Relaxed structures: TaWSe3Te

In TaWSe3Te, every W atom was replaced by Nb, Mo, Sn or Re. Each began in the structure of TaWSe3Te, and the atoms and the lattice relaxed within its symmetry.

TaNbSe3Te (P3m1), relaxed in rVV10:
{"group": "P3m1", "cell": {"a": 3.554, "c": 13.324}, "sites": [["Nb", "1c", "2/3", "1/3", 0.2646], ["Se", "1b", "1/3", "2/3", 0.3867], ["Se", "1c", "2/3", "1/3", 0.6183], ["Se", "1c", "2/3", "1/3", 0.8694], ["Ta", "1b", "1/3", "2/3", 0.7439], ["Te", "1b", "1/3", "2/3", 0.1171]]}

TaMoSe3Te (P3m1), relaxed in rVV10:
{"group": "P3m1", "cell": {"a": 3.489, "c": 13.29}, "sites": [["Mo", "1c", "2/3", "1/3", 0.2612], ["Se", "1b", "1/3", "2/3", 0.383], ["Se", "1c", "2/3", "1/3", 0.618], ["Se", "1c", "2/3", "1/3", 0.873], ["Ta", "1b", "1/3", "2/3", 0.7454], ["Te", "1b", "1/3", "2/3", 0.1194]]}
